Relaxed structures: Sn3GeSi2N8

A uniaxial stress strained Sn3GeSi2N8 along [001]. Positive strain is tensile. Indices refer to the conventional cell of the ordered crystal (Pm). The atoms and the rest of the lattice relaxed, so that the only stress is the imposed one.

Sn3GeSi2N8 (Pm), relaxed in PBE (VASP):
{"group": "Pm", "cell": {"a": 8.218, "b": 3.201, "c": 8.343, "beta": 118.14}, "sites": [["Ge", "1b", 0.7641, 0.5, 0.1696], ["N", "1a", 0.3275, 0, 0.2714], ["N", "1a", 0.3276, 0, 0.694], ["N", "1a", 0.745, 0, 0.0465], ["N", "1a", 0.9977, 0, 0.7143], ["N", "1b", 0.0034, 0.5, 0.3672], ["N", "1b", 0.3012, 0.5, 0.9722], ["N", "1b", 0.6361, 0.5, 0.6459], ["N", "1b", 0.6393, 0.5, 0.3025], ["Si", "1a", 0.2361, 0, 0.8433], ["Si", "1b", 0.3985, 0.5, 0.2132], ["Sn", "1a", 0.177, 0, 0.4164], ["Sn", "1a", 0.6015, 0, 0.7691], ["Sn", "1b", 0.8451, 0.5, 0.5745]]}

Sn3GeSi2N8 (Pm), -2% uniaxial strain along [001], relaxed in PBE (VASP):
{"group": "Pm", "cell": {"a": 8.176, "b": 3.209, "c": 8.265, "beta": 117.52}, "sites": [["Ge", "1b", 0.1663, 0.5, 0.7642], ["N", "1a", 0.0425, 0, 0.7457], ["N", "1a", 0.2781, 0, 0.3345], ["N", "1a", 0.6916, 0, 0.324], ["N", "1a", 0.7181, 0, 0.9989], ["N", "1b", 0.3035, 0.5, 0.6417], ["N", "1b", 0.3641, 0.5, 0.0014], ["N", "1b", 0.6438, 0.5, 0.6356], ["N", "1b", 0.9746, 0.5, 0.301], ["Si", "1a", 0.8459, 0, 0.235], ["Si", "1b", 0.2192, 0.5, 0.4045], ["Sn", "1a", 0.4118, 0, 0.172], ["Sn", "1a", 0.7626, 0, 0.5936], ["Sn", "1b", 0.578, 0.5, 0.8479]]}

Sn3GeSi2N8 (Pm), -1% uniaxial strain along [001], relaxed in PBE (VASP):
{"group": "Pm", "cell": {"a": 8.241, "b": 3.205, "c": 8.26, "beta": 117.82}, "sites": [["Ge", "1b", 0.7641, 0.5, 0.168], ["N", "1a", 0.3259, 0, 0.6928], ["N", "1a", 0.3308, 0, 0.2746], ["N", "1a", 0.7454, 0, 0.0446], ["N", "1a", 0.9983, 0, 0.7162], ["N", "1b", 0.0023, 0.5, 0.3658], ["N", "1b", 0.3012, 0.5, 0.9733], ["N", "1b", 0.6361, 0.5, 0.645], ["N", "1b", 0.6404, 0.5, 0.303], ["Si", "1a", 0.2355, 0, 0.8445], ["Si", "1b", 0.4014, 0.5, 0.2161], ["Sn", "1a", 0.1744, 0, 0.4141], ["Sn", "1a", 0.5976, 0, 0.7659], ["Sn", "1b", 0.8466, 0.5, 0.5762]]}

Sn3GeSi2N8 (Pm), +1% uniaxial strain along [001], relaxed in PBE (VASP):
{"group": "Pm", "cell": {"a": 8.195, "b": 3.196, "c": 8.426, "beta": 118.46}, "sites": [["Ge", "1b", 0.7643, 0.5, 0.1711], ["N", "1a", 0.3244, 0, 0.2684], ["N", "1a", 0.3293, 0, 0.6954], ["N", "1a", 0.7447, 0, 0.0482], ["N", "1a", 0.9969, 0, 0.7125], ["N", "1b", 0.0046, 0.5, 0.3686], ["N", "1b", 0.301, 0.5, 0.9711], ["N", "1b", 0.6359, 0.5, 0.6466], ["N", "1b", 0.6383, 0.5, 0.3018], ["Si", "1a", 0.2365, 0, 0.8423], ["Si", "1b", 0.3957, 0.5, 0.2104], ["Sn", "1a", 0.1798, 0, 0.4186], ["Sn", "1a", 0.6051, 0, 0.7722], ["Sn", "1b", 0.8434, 0.5, 0.5728]]}

Sn3GeSi2N8 (Pm), +2% uniaxial strain along [001], relaxed in PBE (VASP):
{"group": "Pm", "cell": {"a": 8.174, "b": 3.193, "c": 8.5, "beta": 118.66}, "sites": [["Ge", "1b", 0.5923, 0.5, 0.8275], ["N", "1a", 0.0559, 0, 0.7344], ["N", "1a", 0.2853, 0, 0.2893], ["N", "1a", 0.6341, 0, 0.3033], ["N", "1a", 0.6948, 0, 0.9503], ["N", "1b", 0.3306, 0.5, 0.0298], ["N", "1b", 0.3363, 0.5, 0.6989], ["N", "1b", 0.6361, 0.5, 0.6301], ["N", "1b", 0.9882, 0.5, 0.3525], ["Si", "1a", 0.3956, 0, 0.1587], ["Si", "1b", 0.1853, 0.5, 0.7923], ["Sn", "1a", 0.762, 0, 0.5793], ["Sn", "1a", 0.8334, 0, 0.2248], ["Sn", "1b", 0.2703, 0.5, 0.4287]]}

Sn3GeSi2N8 (Pm), +2% uniaxial strain along [001], other dimensions held, relaxed in PBE (VASP):
{"group": "Pm", "cell": {"a": 8.255, "b": 3.201, "c": 8.51, "beta": 118.61}, "sites": [["Ge", "1b", 0.7642, 0.5, 0.1729], ["N", "1a", 0.3251, 0, 0.2677], ["N", "1a", 0.3289, 0, 0.6942], ["N", "1a", 0.7396, 0, 0.049], ["N", "1a", 0.9977, 0, 0.709], ["N", "1b", 0.0057, 0.5, 0.366], ["N", "1b", 0.3012, 0.5, 0.9702], ["N", "1b", 0.6387, 0.5, 0.303], ["N", "1b", 0.6401, 0.5, 0.6529], ["Si", "1a", 0.2365, 0, 0.8402], ["Si", "1b", 0.3958, 0.5, 0.2089], ["Sn", "1a", 0.1802, 0, 0.4176], ["Sn", "1a", 0.6046, 0, 0.7745], ["Sn", "1b", 0.8416, 0.5, 0.5739]]}
